Relaxed structures: Y3CuSnS7

In Y3CuSnS7, every Sn atom was replaced by Zr or Pb. Each began in the structure of Y3CuSnS7, and the atoms and the lattice relaxed within its symmetry.

Y3CuSnS7 (P63), relaxed in HSE06:
{"group": "P6_3", "cell": {"a": 9.723, "c": 6.232}, "sites": [["Cu", "2a", 0, 0, 0.3793], ["S", "2b", "1/3", "2/3", 0.1842], ["S", "6c", 0.0838, 0.5626, 0.7462], ["S", "6c", 0.1164, 0.2627, 0.419], ["Sn", "2b", "1/3", "2/3", 0.5654], ["Y", "6c", 0.1516, 0.3602, 0.0005]]}

Y3CuZrS7 (P63mc), relaxed in PBEsol:
{"group": "P6_3mc", "cell": {"a": 9.39, "c": 6.49}, "sites": [["Cu", "2a", 0, 0, 0.3756], ["S", "2b", "1/3", "2/3", 0.1854], ["S", "6c", 0.0794, 0.5397, 0.7522], ["S", "6c", 0.1349, 0.2698, 0.4104], ["Y", "6c", 0.1829, 0.3658, 0.004], ["Zr", "2b", "1/3", "2/3", 0.5653]]}

Y3CuZrS7 (P63mc), relaxed in r2SCAN:
{"group": "P6_3mc", "cell": {"a": 9.532, "c": 6.576}, "sites": [["Cu", "2a", 0, 0, 0.3755], ["S", "2b", "1/3", "2/3", 0.1878], ["S", "6c", 0.0832, 0.5416, 0.7531], ["S", "6c", 0.1334, 0.2669, 0.4074], ["Y", "6c", 0.1829, 0.3657, 0.005], ["Zr", "2b", "1/3", "2/3", 0.5661]]}

Y3CuPbS7 (P63), relaxed in PBEsol:
{"group": "P6_3", "cell": {"a": 9.654, "c": 6.195}, "sites": [["Cu", "2a", 0, 0, 0.3893], ["Pb", "2b", "1/3", "2/3", 0.5551], ["S", "2b", "1/3", "2/3", 0.1572], ["S", "6c", 0.0733, 0.5602, 0.7535], ["S", "6c", 0.1141, 0.262, 0.4227], ["Y", "6c", 0.1488, 0.3589, 0.9987]]}

Y3CuPbS7 (P63), relaxed in r2SCAN:
{"group": "P6_3", "cell": {"a": 9.733, "c": 6.378}, "sites": [["Cu", "2a", 0, 0, 0.3802], ["Pb", "2b", "1/3", "2/3", 0.5589], ["S", "2b", "1/3", "2/3", 0.1705], ["S", "6c", 0.0769, 0.5583, 0.7551], ["S", "6c", 0.1178, 0.2607, 0.4138], ["Y", "6c", 0.1541, 0.3599, 0.0032]]}
